Relaxed structures: Ir2ZnSi2

Biaxial strain was applied to Ir2ZnSi2 in the (0001) plane. Positive strain is tensile. Indices refer to the conventional cell of the ordered crystal (P-3m1). The atoms and the rest of the lattice relaxed, so that the only stress is the imposed one.

Ir2ZnSi2 (P-3m1), +0.5% biaxial strain in the (0001) plane, relaxed in PBE (GPAW) (doubtful):
{"group": "P-3m1", "cell": {"a": 4.028, "c": 5.397}, "sites": [["Ir", "2d", "1/3", "2/3", 0.7954], ["Si", "2d", "1/3", "2/3", 0.3536], ["Zn", "1a", 0, 0, 0]]}

Ir2ZnSi2 (P-3m1), +1% biaxial strain in the (0001) plane, relaxed in PBE (GPAW) (doubtful):
{"group": "P-3m1", "cell": {"a": 4.048, "c": 5.31}, "sites": [["Ir", "2d", "1/3", "2/3", 0.799], ["Si", "2d", "1/3", "2/3", 0.3503], ["Zn", "1a", 0, 0, 0]]}

Ir2ZnSi2 (P-3m1), +1.5% biaxial strain in the (0001) plane, relaxed in PBE (GPAW) (doubtful):
{"group": "P-3m1", "cell": {"a": 4.068, "c": 5.256}, "sites": [["Ir", "2d", "1/3", "2/3", 0.8015], ["Si", "2d", "1/3", "2/3", 0.3483], ["Zn", "1a", 0, 0, 0]]}

Ir2ZnSi2 (P-3m1), +1.5% biaxial strain in the (0001) plane, other dimensions held, relaxed in PBE (GPAW):
{"group": "P-3m1", "cell": {"a": 4.068, "c": 5.458}, "sites": [["Ir", "2d", "1/3", "2/3", 0.7919], ["Si", "2d", "1/3", "2/3", 0.3532], ["Zn", "1a", 0, 0, 0]]}
